K2SnHfTe2Se2 (P2/m)

This crystal was built from K2SnHfSe4 (P2/m) by replacing 50% of the Se by Te in an ordered pattern.

How was it computed?
Structure relaxed by r2SCAN in our DFT code. Also run on that structure: the hybrid HSE06 (PySCF). Relaxed separately: PBEsol (our DFT code) and the machine-learned potential SevenNet-l3i5.

Computing times, on virtual CPUs of a shared Intel Xeon server
Method | k-points | One run
r2SCAN (our DFT code) | 4×6×3 | 2.3 min on 1 CPU
r2SCAN (VASP) | 4×6×3 | not given
PBEsol (our DFT code) | 4×6×3 | 81 s on 1 CPU
mBEEF (VASP) | 4×6×3 | not given
mBJ (VASP) | 4×6×3 | not given
HSE06 (PySCF) | 2×3×2 | not given
SevenNet-l3i5 | n/a | under 1 s on 1 CPU
One run is the wall time to compute the 8-atom cell from scratch, at fixed geometry with those k-points, plus any analysis of its bands, orbitals and charges, which differs between methods.

Spin-orbit coupling is left out of the properties listed below, though the crystal holds Te.

Where are the atoms?
The crystal is monoclinic (P2/m). Its primitive cell in extended XYZ format, in Å:
8
Lattice="7.6317 0 0.1107 0 4.1795 0 -2.1889 0 7.899" pbc="T T T"
K 0 0 0
K 3.816 2.09 0.055
Se 0.04 0 5.391
Se 5.403 0 2.618
Te 1.242 2.09 2.278
Te 4.201 2.09 5.731
Sn 2.721 0 4.005
Hf -1.094 2.09 3.949

Hf has 4 Se at 2.78 and 2 Te at 2.87 Å; Sn has 2 Se at 3.02 and 4 Te at 3.09 Å.

What does the calculation predict?
Property | r2SCAN | HSE06 | PBEsol | SevenNet-l3i5
Band gap (eV) | 0.27 | 0.60 | 0.00 | n/a
Formation energy (eV/atom) | −1.089 | n/a | −0.926 | −0.956
Volume per atom (Å³) | 31.62 | n/a | 30.58 | 32.13
Bulk modulus (GPa) | n/a | n/a | 33 | 28
Shear modulus (GPa) | n/a | n/a | 21 | 14
Debye temperature from elasticity (K) | n/a | n/a | 208 | 173

The hybrid M05 in the program VASP has no result, as it failed a test of convergence.

What is known of its stability?
At 0 K, r2SCAN finds no imaginary vibration at the zone centre, though SevenNet-l3i5 finds a vibration that is very soft or unstable. Its r2SCAN energy of mixing from K2SnHfSe4 and K2SnHfTe4 in the P2/m structure is +30 meV/atom.